Relaxed structures: Ba2SrCa

Films of Ba2SrCa with (110) faces were cut to different thicknesses. Each has the bulk's composition, and bare surfaces. The in-plane lattice was held at the bulk's, and all atoms relaxed.

Ba2SrCa (P4mm), relaxed in WC (SIESTA):
{"group": "P4mm", "cell": {"a": 4.651, "c": 9.035}, "sites": [["Ba", "1a", 0, 0, 0.9923], ["Ba", "1b", 0.5, 0.5, 0.7283], ["Ca", "1b", 0.5, 0.5, 0.2337], ["Sr", "1a", 0, 0, 0.4695]]}

The (110) surface of Ba2SrCa (P4mm), 6.8 Å film, relaxed in r2SCAN (our DFT code):
8
Lattice="9.2405 0 0 0 7.0347 0 0 0 16.3755" pbc="T T F"
Ba 0.122 3.517 6.38
Ba 2.474 0 6.458
Sr 4.842 3.517 6.581
Ca 7.127 0 6.789
Ca 7.127 3.517 9.587
Sr 4.842 0 9.795
Ba 2.474 3.517 9.918
Ba 0.122 0 9.996

The (110) surface of Ba2SrCa (P4mm), 6.8 Å film, relaxed in PBEsol (our DFT code):
8
Lattice="9.0972 0 0 0 6.7517 0 0 0 16.3755" pbc="T T F"
Ba 0.108 3.376 6.415
Ba 2.447 0 6.551
Sr 4.782 3.376 6.574
Ca 7.002 0 6.834
Ca 7.002 3.376 9.542
Sr 4.782 0 9.801
Ba 2.447 3.376 9.824
Ba 0.108 0 9.96

The (110) surface of Ba2SrCa (P4mm), 6.8 Å film, relaxed in WC (SIESTA):
8
Lattice="9.0248 0 0 0 6.5788 0 0 0 16.3755" pbc="T T F"
Ba 2.45 0 6.587
Ba 0.097 3.289 6.578
Sr 4.753 3.289 6.668
Ca 6.925 0 6.771
Ca 6.925 3.289 9.604
Sr 4.753 0 9.707
Ba 0.097 0 9.797
Ba 2.45 3.289 9.789

The (110) surface of Ba2SrCa (P4mm), 10.1 Å film, relaxed in r2SCAN (our DFT code):
12
Lattice="9.2405 0 0 0 7.0347 0 0 0 19.7511" pbc="T T F"
Ba 2.528 0 6.283
Ba 0.06 3.517 6.371
Ca 7.083 0 6.689
Sr 4.897 3.517 6.65
Ba 0.174 0 9.876
Sr 4.825 0 9.876
Ba 2.42 3.517 9.876
Ca 7.138 3.517 9.876
Ca 7.083 0 13.062
Sr 4.897 3.517 13.101
Ba 0.06 3.517 13.38
Ba 2.528 0 13.468

The (110) surface of Ba2SrCa (P4mm), 10.1 Å film, relaxed in PBEsol (our DFT code):
12
Lattice="9.0972 0 0 0 6.7517 0 0 0 19.7511" pbc="T T F"
Ba 2.485 0 6.423
Ba 0.057 3.376 6.496
Sr 4.83 3.376 6.724
Ca 6.967 0 6.791
Ba 0.173 0 9.876
Sr 4.74 0 9.876
Ba 2.396 3.376 9.876
Ca 7.03 3.376 9.876
Ca 6.967 0 12.96
Sr 4.83 3.376 13.027
Ba 2.485 0 13.328
Ba 0.057 3.376 13.255

The (110) surface of Ba2SrCa (P4mm), 10.1 Å film, relaxed in WC (SIESTA):
12
Lattice="9.0248 0 0 0 6.5788 0 0 0 19.7511" pbc="T T F"
Ba 2.459 0 6.598
Ba 0.074 3.289 6.652
Ca 6.913 0 6.847
Sr 4.78 3.289 6.794
Ba 0.142 0 9.876
Sr 4.711 0 9.876
Ba 2.412 3.289 9.876
Ca 6.956 3.289 9.876
Ca 6.913 0 12.904
Sr 4.78 3.289 12.958
Ba 0.074 3.289 13.099
Ba 2.459 0 13.153

The (110) surface of Ba2SrCa (P4mm), 13.5 Å film, relaxed in r2SCAN (our DFT code):
16
Lattice="9.2405 0 0 0 7.0347 0 0 0 23.1266" pbc="T T F"
Ba 2.537 0 6.282
Ba 0.049 3.517 6.292
Sr 4.919 3.517 6.478
Ca 7.059 0 6.571
Ba 0.089 0 9.82
Ba 2.487 3.517 9.76
Ca 7.092 3.517 9.785
Sr 4.899 0 9.872
Ca 7.092 0 13.342
Ba 0.089 3.517 13.307
Sr 4.899 3.517 13.255
Ba 2.487 0 13.366
Sr 4.919 0 16.648
Ca 7.059 3.517 16.556
Ba 0.049 0 16.835
Ba 2.537 3.517 16.845

The (110) surface of Ba2SrCa (P4mm), 13.5 Å film, relaxed in PBEsol (our DFT code):
16
Lattice="9.0972 0 0 0 6.7517 0 0 0 23.1266" pbc="T T F"
Ba 2.493 0 6.537
Ba 0.053 3.376 6.459
Sr 4.84 3.376 6.618
Ca 6.95 0 6.813
Ba 2.448 3.376 9.8
Ca 6.986 3.376 9.799
Ba 0.093 0 9.935
Sr 4.816 0 9.973
Ba 0.093 3.376 13.192
Sr 4.816 3.376 13.153
Ba 2.448 0 13.326
Ca 6.986 0 13.327
Ca 6.95 3.376 16.313
Sr 4.84 0 16.509
Ba 2.493 3.376 16.589
Ba 0.053 0 16.668

The (110) surface of Ba2SrCa (P4mm), 13.5 Å film, relaxed in WC (SIESTA):
16
Lattice="9.0248 0 0 0 6.5788 0 0 0 23.1266" pbc="T T F"
Ba 2.467 0 6.645
Ba 0.063 3.289 6.689
Sr 4.788 3.289 6.815
Ca 6.906 0 6.866
Ba 0.103 0 9.908
Sr 4.756 0 9.94
Ba 2.43 3.289 9.904
Ca 6.937 3.289 9.926
Ba 2.43 0 13.223
Ca 6.937 0 13.201
Ba 0.103 3.289 13.219
Sr 4.756 3.289 13.186
Sr 4.788 0 16.311
Ca 6.906 3.289 16.261
Ba 0.063 0 16.438
Ba 2.467 3.289 16.482

The (110) surface of Ba2SrCa (P4mm), 16.9 Å film, relaxed in r2SCAN (our DFT code):
20
Lattice="9.2405 0 0 0 7.0347 0 0 0 26.5022" pbc="T T F"
Ba 2.538 0 6.2
Ba 0.047 3.517 6.258
Sr 4.922 3.517 6.414
Ca 7.06 0 6.461
Ba 0.073 0 9.738
Ba 2.506 3.517 9.73
Ca 7.074 3.517 9.749
Sr 4.913 0 9.763
Ba 2.535 0 13.251
Ca 7.056 0 13.251
Ba 0.036 3.517 13.251
Sr 4.933 3.517 13.251
Sr 4.913 0 16.739
Ba 0.073 0 16.764
Ba 2.506 3.517 16.772
Ca 7.074 3.517 16.753
Ca 7.06 0 20.041
Sr 4.922 3.517 20.088
Ba 0.047 3.517 20.244
Ba 2.538 0 20.302

The (110) surface of Ba2SrCa (P4mm), 16.9 Å film, relaxed in PBEsol (our DFT code):
20
Lattice="9.0972 0 0 0 6.7517 0 0 0 26.5022" pbc="T T F"
Ba 2.49 0 6.505
Ba 0.051 3.376 6.524
Sr 4.841 3.376 6.661
Ca 6.956 0 6.76
Ba 0.086 0 9.904
Sr 4.824 0 9.91
Ba 2.46 3.376 9.873
Ca 6.973 3.376 9.868
Ba 2.492 0 13.251
Ca 6.948 0 13.251
Ba 0.034 3.376 13.251
Sr 4.859 3.376 13.251
Ba 0.086 0 16.598
Sr 4.824 0 16.592
Ba 2.46 3.376 16.629
Ca 6.973 3.376 16.635
Ca 6.956 0 19.742
Sr 4.841 3.376 19.842
Ba 2.49 0 19.997
Ba 0.051 3.376 19.978

The (110) surface of Ba2SrCa (P4mm), 16.9 Å film, relaxed in WC (SIESTA):
20
Lattice="9.0248 0 0 0 6.5788 0 0 0 26.5022" pbc="T T F"
Ba 2.462 0 6.702
Ba 0.067 3.289 6.751
Ca 6.91 0 6.913
Sr 4.784 3.289 6.866
Ba 0.103 0 9.958
Sr 4.757 0 9.982
Ba 2.433 3.289 9.957
Ca 6.933 3.289 9.976
Ba 2.451 0 13.251
Ca 6.918 0 13.251
Ba 0.07 3.289 13.251
Sr 4.787 3.289 13.251
Ba 0.103 0 16.544
Sr 4.757 0 16.521
Ba 2.433 3.289 16.546
Ca 6.933 3.289 16.527
Ca 6.91 0 19.589
Sr 4.784 3.289 19.636
Ba 2.462 0 19.801
Ba 0.067 3.289 19.751
